Relaxed structures: Ba3Sr

One point defect at a time was put into Ba3Sr: Ba vacancy (next to 8 Ba); Sr-on-Ba antisite (next to 8 Ba); Sr vacancy. The perfect cell has 32 atoms. Its lattice was held, and the atoms relaxed.

A neutral Ba vacancy (next to 8 Ba) in Ba3Sr (Fm-3m), 32-atom cell, relaxed in PBEsol (Quantum ESPRESSO):
{"group": "Fm-3m", "cell": {"a": 19.313}, "sites": [["Ba", "4a", 0, 0, 0], ["Ba", "24d", 0, 0.25, 0.25], ["Ba", "32f", 0.1205, 0.1205, 0.3795], ["Ba", "32f", 0.1272, 0.1272, 0.1272], ["Sr", "8c", 0.25, 0.25, 0.25], ["Sr", "24e", 0, 0, 0.2403]]}

A neutral Sr-on-Ba antisite (next to 8 Ba) in Ba3Sr (Fm-3m), 32-atom cell, relaxed in PBEsol (Quantum ESPRESSO):
{"group": "Fm-3m", "cell": {"a": 19.313}, "sites": [["Ba", "4a", 0, 0, 0], ["Ba", "24d", 0, 0.25, 0.25], ["Ba", "32f", 0.1246, 0.1246, 0.3754], ["Ba", "32f", 0.125, 0.125, 0.125], ["Sr", "4b", 0, 0, 0.5], ["Sr", "8c", 0.25, 0.25, 0.25], ["Sr", "24e", 0, 0, 0.2499]]}

A neutral Sr vacancy in Ba3Sr (Fm-3m), 32-atom cell, relaxed in PBEsol (Quantum ESPRESSO):
{"group": "Fm-3m", "cell": {"a": 19.313}, "sites": [["Ba", "8c", 0.25, 0.25, 0.25], ["Ba", "24e", 0, 0, 0.2404], ["Ba", "32f", 0.1206, 0.1206, 0.3794], ["Ba", "32f", 0.127, 0.127, 0.127], ["Sr", "4a", 0, 0, 0], ["Sr", "24d", 0, 0.25, 0.25]]}
